Ir7Ge3Si (P-6m2)

This crystal was modelled from Ni7Ge3Si (P-6m2; itself made from Ni7Ge4 by substitution) by replacing Ni by Pt, then replacing Pt by Ir.

r2SCAN: meta-GGA DFT (our DFT code), gave the structure
HSE06: hybrid DFT (our DFT code), relaxed for itself
PBEsol: plane-wave DFT (our DFT code), relaxed for itself
MACE-MPA-0: machine-learned potential, relaxed for itself

Computing times, on virtual CPUs of a shared Intel Xeon server
Method | k-points | One run
r2SCAN (our DFT code) | 9×9×3 | 2.7 min on 1 CPU
r2SCAN (GPAW) | 9×9×3 | not given
PBEsol (our DFT code) | 9×9×3 | 74 s on 1 CPU
OFR2 (VASP) | 9×9×3 | not given
r2SCAN+D3(BJ)-ATM (our DFT code) | 9×9×3 | 2 min on 1 CPU
HSE06 (our DFT code) | 9×9×3 | 1.7 min on 8 CPUs
MACE-MPA-0 | n/a | under 1 s on 1 CPU
One run is the wall time to compute the 11-atom cell from scratch, at fixed geometry with those k-points, plus any analysis of its bands, orbitals and charges, which differs between methods.

A machine-learned potential finds that this structure, once disturbed, distorts and gains at least 120 meV per atom. HSE06 tends to make a metal's bands too wide and its moments too large, so a GGA is often nearer to measurement. The density of states is a broadened average over interpolated bands, and can be 20% or more from the value at the Fermi level itself.

The crystal is hexagonal (P-6m2). Its primitive cell in extended XYZ format, in Å:
11
Lattice="4.079 0 0 -2.0395 3.5325 0 0 0 11.6479" pbc="T T T"
Si 0 0 5.824
Ir 2.039 1.177 4.157
Ir 2.039 1.177 10.393
Ir 2.039 1.177 1.255
Ir 2.039 1.177 7.491
Ir 0 2.355 5.824
Ir 0 0 2.539
Ir 0 0 9.109
Ge 0 2.355 3.211
Ge 0 2.355 8.437
Ge 0 0 0

At 0 K, PBEsol finds it unstable, with imaginary vibration at the zone centre (down to 96i cm⁻¹).

Property | Method and value
Formation energy (eV/atom) | r2SCAN gives −0.050, HSE06 gives −0.172, PBEsol gives −0.068, MACE-MPA-0 gives −0.051
Volume per atom (Å³) | r2SCAN gives 15.26, HSE06 gives 15.03, PBEsol gives 14.86, MACE-MPA-0 gives 15.31
Density of states within 0.4 eV of E_F (states/eV per atom) | r2SCAN gives 0.50, HSE06 gives 0.36, PBEsol gives 0.53
Highest phonon at Γ (cm⁻¹) | PBEsol gives 353, MACE-MPA-0 gives 302

It has no band gap in r2SCAN, and the states at the Fermi level are mainly Ir d. It has none in HSE06 either.